Relaxed structures: Pt5Al

In Pt5Al, every Pt atom was replaced by Rh, Pd or Au. Each began in the structure of Pt5Al, and the atoms and the lattice relaxed within its symmetry.

Pt5Al (P4/mmm), relaxed in LDA (VASP):
{"group": "P4/mmm", "cell": {"a": 2.77, "c": 11.354}, "sites": [["Al", "1d", 0.5, 0.5, 0.5], ["Pt", "1a", 0, 0, 0], ["Pt", "2g", 0, 0, 0.3517], ["Pt", "2h", 0.5, 0.5, 0.1707]]}

Pt5Al (P4/mmm), relaxed in LAK (VASP):
{"group": "P4/mmm", "cell": {"a": 2.83, "c": 11.673}, "sites": [["Al", "1d", 0.5, 0.5, 0.5], ["Pt", "1a", 0, 0, 0], ["Pt", "2g", 0, 0, 0.3578], ["Pt", "2h", 0.5, 0.5, 0.1725]]}

Pt5Al (P4/mmm), relaxed in MS1 (VASP):
{"group": "P4/mmm", "cell": {"a": 2.767, "c": 11.39}, "sites": [["Al", "1d", 0.5, 0.5, 0.5], ["Pt", "1a", 0, 0, 0], ["Pt", "2g", 0, 0, 0.35], ["Pt", "2h", 0.5, 0.5, 0.1695]]}

Pt5Al (P4/mmm), relaxed in HSE06 (our DFT code):
{"group": "P4/mmm", "cell": {"a": 2.787, "c": 11.436}, "sites": [["Al", "1d", 0.5, 0.5, 0.5], ["Pt", "1a", 0, 0, 0], ["Pt", "2g", 0, 0, 0.354], ["Pt", "2h", 0.5, 0.5, 0.1715]]}

Rh5Al (P4/mmm), relaxed in LDA (VASP):
{"group": "P4/mmm", "cell": {"a": 2.702, "c": 10.834}, "sites": [["Al", "1d", 0.5, 0.5, 0.5], ["Rh", "1a", 0, 0, 0], ["Rh", "2g", 0, 0, 0.3436], ["Rh", "2h", 0.5, 0.5, 0.1694]]}

Rh5Al (P4/mmm), relaxed in LAK (VASP):
{"group": "P4/mmm", "cell": {"a": 2.803, "c": 10.958}, "sites": [["Al", "1d", 0.5, 0.5, 0.5], ["Rh", "1a", 0, 0, 0], ["Rh", "2g", 0, 0, 0.3526], ["Rh", "2h", 0.5, 0.5, 0.1713]]}

Rh5Al (P4/mmm), relaxed in MS1 (VASP):
{"group": "P4/mmm", "cell": {"a": 2.728, "c": 10.9}, "sites": [["Al", "1d", 0.5, 0.5, 0.5], ["Rh", "1a", 0, 0, 0], ["Rh", "2g", 0, 0, 0.3448], ["Rh", "2h", 0.5, 0.5, 0.1701]]}

Rh5Al (P4/mmm), relaxed in HSE06 (our DFT code):
{"group": "P4/mmm", "cell": {"a": 2.734, "c": 10.777}, "sites": [["Al", "1d", 0.5, 0.5, 0.5], ["Rh", "1a", 0, 0, 0], ["Rh", "2g", 0, 0, 0.3483], ["Rh", "2h", 0.5, 0.5, 0.1701]]}

Pd5Al (P4/mmm), relaxed in r2SCAN (our DFT code):
{"group": "P4/mmm", "cell": {"a": 2.827, "c": 10.989}, "sites": [["Al", "1d", 0.5, 0.5, 0.5], ["Pd", "1a", 0, 0, 0], ["Pd", "2g", 0, 0, 0.3558], ["Pd", "2h", 0.5, 0.5, 0.1745]]}

Pd5Al (P4/mmm), relaxed in LDA (VASP):
{"group": "P4/mmm", "cell": {"a": 2.781, "c": 10.86}, "sites": [["Al", "1d", 0.5, 0.5, 0.5], ["Pd", "1a", 0, 0, 0], ["Pd", "2g", 0, 0, 0.3531], ["Pd", "2h", 0.5, 0.5, 0.1728]]}

Pd5Al (P4/mmm), relaxed in LAK (VASP):
{"group": "P4/mmm", "cell": {"a": 2.897, "c": 11.303}, "sites": [["Al", "1d", 0.5, 0.5, 0.5], ["Pd", "1a", 0, 0, 0], ["Pd", "2g", 0, 0, 0.3606], ["Pd", "2h", 0.5, 0.5, 0.1778]]}

Pd5Al (P4/mmm), relaxed in MS1 (VASP):
{"group": "P4/mmm", "cell": {"a": 2.802, "c": 11.027}, "sites": [["Al", "1d", 0.5, 0.5, 0.5], ["Pd", "1a", 0, 0, 0], ["Pd", "2g", 0, 0, 0.3546], ["Pd", "2h", 0.5, 0.5, 0.1733]]}

Pd5Al (P4/mmm), relaxed in HSE06 (our DFT code):
{"group": "P4/mmm", "cell": {"a": 2.83, "c": 10.987}, "sites": [["Al", "1d", 0.5, 0.5, 0.5], ["Pd", "1a", 0, 0, 0], ["Pd", "2g", 0, 0, 0.3582], ["Pd", "2h", 0.5, 0.5, 0.1768]]}

Au5Al (P4/mmm), relaxed in r2SCAN (our DFT code):
{"group": "P4/mmm", "cell": {"a": 3.379, "c": 8.954}, "sites": [["Al", "1d", 0.5, 0.5, 0.5], ["Au", "1a", 0, 0, 0], ["Au", "2g", 0, 0, 0.3474], ["Au", "2h", 0.5, 0.5, 0.1731]]}

Au5Al (P4/mmm), relaxed in LDA (VASP):
{"group": "P4/mmm", "cell": {"a": 3.338, "c": 8.787}, "sites": [["Al", "1d", 0.5, 0.5, 0.5], ["Au", "1a", 0, 0, 0], ["Au", "2g", 0, 0, 0.3457], ["Au", "2h", 0.5, 0.5, 0.1718]]}

Au5Al (P4/mmm), relaxed in LAK (VASP):
{"group": "P4/mmm", "cell": {"a": 3.454, "c": 9.238}, "sites": [["Al", "1d", 0.5, 0.5, 0.5], ["Au", "1a", 0, 0, 0], ["Au", "2g", 0, 0, 0.3518], ["Au", "2h", 0.5, 0.5, 0.1763]]}

Au5Al (P4/mmm), relaxed in MS1 (VASP):
{"group": "P4/mmm", "cell": {"a": 3.41, "c": 8.554}, "sites": [["Al", "1d", 0.5, 0.5, 0.5], ["Au", "1a", 0, 0, 0], ["Au", "2g", 0, 0, 0.343], ["Au", "2h", 0.5, 0.5, 0.1729]]}

Au5Al (P4/mmm), relaxed in HSE06 (our DFT code) (doubtful: it relaxed to a cell whose proportions differ from the given one's by over 8%):
{"group": "P4/mmm", "cell": {"a": 3.257, "c": 9.613}, "sites": [["Al", "1d", 0.5, 0.5, 0.5], ["Au", "1a", 0, 0, 0], ["Au", "2g", 0, 0, 0.3532], ["Au", "2h", 0.5, 0.5, 0.1736]]}

Au5Al (P4/mmm), held on the lattice of Pt5Al, relaxed in r2SCAN (our DFT code):
{"group": "P4/mmm", "cell": {"a": 2.795, "c": 11.468}, "sites": [["Al", "1d", 0.5, 0.5, 0.5], ["Au", "1a", 0, 0, 0], ["Au", "2g", 0, 0, 0.3537], ["Au", "2h", 0.5, 0.5, 0.1737]]}

Au5Al (P4/mmm), held on the lattice of Pt5Al, relaxed in PBEsol (our DFT code):
{"group": "P4/mmm", "cell": {"a": 2.783, "c": 11.402}, "sites": [["Al", "1d", 0.5, 0.5, 0.5], ["Au", "1a", 0, 0, 0], ["Au", "2g", 0, 0, 0.3526], ["Au", "2h", 0.5, 0.5, 0.1733]]}

Au5Al (P4/mmm), held on the lattice of Pt5Al, relaxed in LDA (VASP):
{"group": "P4/mmm", "cell": {"a": 2.77, "c": 11.354}, "sites": [["Al", "1d", 0.5, 0.5, 0.5], ["Au", "1a", 0, 0, 0], ["Au", "2g", 0, 0, 0.3526], ["Au", "2h", 0.5, 0.5, 0.1733]]}

Au5Al (P4/mmm), held on the lattice of Pt5Al, relaxed in LAK (VASP):
{"group": "P4/mmm", "cell": {"a": 2.83, "c": 11.675}, "sites": [["Al", "1d", 0.5, 0.5, 0.5], ["Au", "1a", 0, 0, 0], ["Au", "2g", 0, 0, 0.3572], ["Au", "2h", 0.5, 0.5, 0.1754]]}

Au5Al (P4/mmm), held on the lattice of Pt5Al, relaxed in MS1 (VASP):
{"group": "P4/mmm", "cell": {"a": 2.767, "c": 11.39}, "sites": [["Al", "1d", 0.5, 0.5, 0.5], ["Au", "1a", 0, 0, 0], ["Au", "2g", 0, 0, 0.3525], ["Au", "2h", 0.5, 0.5, 0.1731]]}

Au5Al (P4/mmm), held on the lattice of Pt5Al, relaxed in HSE06 (our DFT code):
{"group": "P4/mmm", "cell": {"a": 2.787, "c": 11.437}, "sites": [["Al", "1d", 0.5, 0.5, 0.5], ["Au", "1a", 0, 0, 0], ["Au", "2g", 0, 0, 0.3533], ["Au", "2h", 0.5, 0.5, 0.1737]]}
